Relaxed structures: Cu2PbSnTe5

In Cu2PbSnTe5, every Te atom was replaced by S or Se. Each began in the structure of Cu2PbSnTe5, and the atoms and the lattice relaxed within its symmetry.

Cu2PbSnTe5 (P3m1), unstable to distortion according to a learned potential, relaxed in LDA (GPAW):
{"group": "P3m1", "cell": {"a": 4.031, "c": 16.173}, "sites": [["Cu", "1b", "1/3", "2/3", 0.9015], ["Cu", "1c", "2/3", "1/3", 0.0935], ["Pb", "1a", 0, 0, 0.3127], ["Sn", "1a", 0, 0, 0.6933], ["Te", "1a", 0, 0, 0.9955], ["Te", "1b", "1/3", "2/3", 0.1645], ["Te", "1b", "1/3", "2/3", 0.5875], ["Te", "1c", "2/3", "1/3", 0.4257], ["Te", "1c", "2/3", "1/3", 0.8257]]}

Cu2PbSnS5 (P3m1), unstable to distortion according to a learned potential, relaxed in LDA (GPAW):
{"group": "P3m1", "cell": {"a": 3.635, "c": 14.254}, "sites": [["Cu", "1b", "1/3", "2/3", 0.9073], ["Cu", "1c", "2/3", "1/3", 0.0907], ["Pb", "1a", 0, 0, 0.3106], ["S", "1a", 0, 0, 0.9944], ["S", "1b", "1/3", "2/3", 0.1667], ["S", "1b", "1/3", "2/3", 0.5954], ["S", "1c", "2/3", "1/3", 0.4212], ["S", "1c", "2/3", "1/3", 0.8176], ["Sn", "1a", 0, 0, 0.6963]]}

Cu2PbSnSe5 (P3m1), unstable to distortion according to a learned potential, relaxed in LDA (GPAW):
{"group": "P3m1", "cell": {"a": 3.792, "c": 14.97}, "sites": [["Cu", "1b", "1/3", "2/3", 0.9037], ["Cu", "1c", "2/3", "1/3", 0.0921], ["Pb", "1a", 0, 0, 0.3134], ["Se", "1a", 0, 0, 0.9949], ["Se", "1b", "1/3", "2/3", 0.1659], ["Se", "1b", "1/3", "2/3", 0.59], ["Se", "1c", "2/3", "1/3", 0.4253], ["Se", "1c", "2/3", "1/3", 0.8211], ["Sn", "1a", 0, 0, 0.6937]]}
